Relaxed structures: Ti2Te3

Films of Ti2Te3 with (100) faces were cut to different thicknesses. Each has the bulk's composition, and bare surfaces. The in-plane lattice was held at the bulk's, and all atoms relaxed.

Ti2Te3 (C2/m), relaxed in r2SCAN:
{"group": "C2/m", "cell": {"a": 14.455, "b": 3.954, "c": 10.475, "beta": 121.75}, "sites": [["Te", "4i", 0.1082, 0, 0.8352], ["Te", "4i", 0.1168, 0.5, 0.1525], ["Te", "4i", 0.1347, 0.5, 0.5314], ["Ti", "4i", 0.1462, 0, 0.3502], ["Ti", "4i", 0.248, 0, 0.1515]]}

Ti2Te3 (C2/m), relaxed in PBEsol:
{"group": "C2/m", "cell": {"a": 14.384, "b": 3.747, "c": 10.409, "beta": 123.61}, "sites": [["Te", "4i", 0.0952, 0, 0.8212], ["Te", "4i", 0.1186, 0.5, 0.1495], ["Te", "4i", 0.1329, 0.5, 0.54], ["Ti", "4i", 0.148, 0, 0.3612], ["Ti", "4i", 0.2497, 0, 0.1342]]}

The (100) surface of Ti2Te3 (C2/m), 6.0 Å film, relaxed in r2SCAN:
10
Lattice="10.4733 0 0 0 3.9537 0 0 0 16.7027" pbc="T T F"
Te 9.8 1.977 6.485
Te 2.647 0 6.706
Te 5.998 1.977 6.794
Ti 7.987 0 7.275
Ti 0.372 0 8.331
Ti 3.632 1.977 8.372
Ti 6.49 1.977 9.428
Te 8.479 0 9.909
Te 1.357 1.977 9.997
Te 4.677 0 10.218

The (100) surface of Ti2Te3 (C2/m), 6.0 Å film, relaxed in PBEsol:
10
Lattice="10.4087 0 0 0 3.7466 0 0 0 16.7027" pbc="T T F"
Te 9.74 1.873 6.534
Te 2.616 0 6.617
Te 5.858 1.873 6.798
Ti 7.849 0 7.335
Ti 0.47 0 8.315
Ti 3.509 1.873 8.388
Ti 6.539 1.873 9.368
Te 8.529 0 9.904
Te 1.363 1.873 10.086
Te 4.648 0 10.169

The (100) surface of Ti2Te3 (C2/m), 12.0 Å film, relaxed in r2SCAN:
20
Lattice="10.4733 0 0 0 3.9537 0 0 0 22.6895" pbc="T T F"
Te 9.953 1.977 6.356
Te 2.735 0 6.576
Te 6.157 1.977 6.796
Ti 8.143 0 7.117
Ti 0.461 0 8.198
Ti 3.698 1.977 8.27
Ti 6.558 1.977 9.511
Te 8.576 0 9.721
Te 4.738 0 9.912
Te 1.416 1.977 9.963
Te 6.592 1.977 12.727
Te 3.27 0 12.777
Te 9.905 0 12.968
Ti 1.45 1.977 13.179
Ti 4.31 1.977 14.419
Ti 7.547 0 14.491
Ti 10.338 0 15.573
Te 1.85 1.977 15.893
Te 5.273 0 16.113
Te 8.528 1.977 16.333

The (100) surface of Ti2Te3 (C2/m), 12.0 Å film, relaxed in PBEsol:
20
Lattice="10.4087 0 0 0 3.7466 0 0 0 22.6895" pbc="T T F"
Te 2.563 0 6.535
Te 9.742 1.873 6.513
Te 5.875 1.873 6.947
Ti 7.851 0 7.296
Ti 0.492 0 8.28
Ti 3.394 1.873 8.337
Ti 6.549 1.873 9.612
Te 8.557 0 9.815
Te 4.594 0 9.931
Te 1.304 1.873 10.133
Te 6.654 1.873 12.556
Te 3.365 0 12.758
Te 9.81 0 12.874
Ti 1.409 1.873 13.078
Ti 7.467 0 14.41
Ti 4.564 1.873 14.352
Ti 0.108 0 15.393
Te 2.083 1.873 15.743
Te 5.395 0 16.155
Te 8.625 1.873 16.176

The (100) surface of Ti2Te3 (C2/m), 18.0 Å film, relaxed in r2SCAN:
30
Lattice="10.4733 0 0 0 3.9537 0 0 0 28.6764" pbc="T T F"
Te 10.052 1.977 6.287
Te 2.831 0 6.49
Te 6.264 1.977 6.721
Ti 8.245 0 7.057
Ti 0.562 0 8.123
Ti 3.798 1.977 8.181
Ti 6.663 1.977 9.44
Te 8.686 0 9.663
Te 4.839 0 9.816
Te 1.523 1.977 9.884
Te 6.662 1.977 12.6
Te 3.398 0 12.681
Te 10.044 0 12.937
Ti 1.556 1.977 13.048
Ti 4.398 1.977 14.305
Ti 7.614 0 14.371
Ti 10.456 0 15.628
Te 1.968 1.977 15.739
Te 8.614 1.977 15.996
Te 5.349 0 16.077
Te 0.015 0 18.792
Te 7.173 1.977 18.861
Te 3.326 1.977 19.014
Ti 5.349 0 19.237
Ti 8.214 0 20.495
Ti 0.976 1.977 20.553
Ti 3.766 1.977 21.62
Te 5.748 0 21.955
Te 9.181 1.977 22.187
Te 1.96 0 22.389

The (100) surface of Ti2Te3 (C2/m), 18.0 Å film, relaxed in PBEsol:
30
Lattice="10.4087 0 0 0 3.7466 0 0 0 28.6764" pbc="T T F"
Te 2.556 0 6.522
Te 9.739 1.873 6.525
Te 5.882 1.873 6.926
Ti 7.852 0 7.319
Ti 0.496 0 8.285
Ti 3.393 1.873 8.323
Ti 6.556 1.873 9.59
Te 8.567 0 9.843
Te 4.599 0 9.9
Te 1.308 1.873 10.134
Te 6.606 1.873 12.496
Te 3.367 0 12.73
Te 9.828 0 12.969
Ti 1.399 1.873 13.086
Ti 4.563 1.873 14.32
Ti 7.374 0 14.357
Ti 0.13 0 15.59
Te 2.109 1.873 15.708
Te 8.57 1.873 15.947
Te 5.331 0 16.18
Te 0.221 0 18.542
Te 3.37 1.873 18.834
Te 7.339 1.873 18.776
Ti 5.382 0 19.086
Ti 8.545 0 20.354
Ti 1.033 1.873 20.392
Ti 4.086 1.873 21.357
Te 6.056 0 21.751
Te 2.199 0 22.151
Te 9.382 1.873 22.154
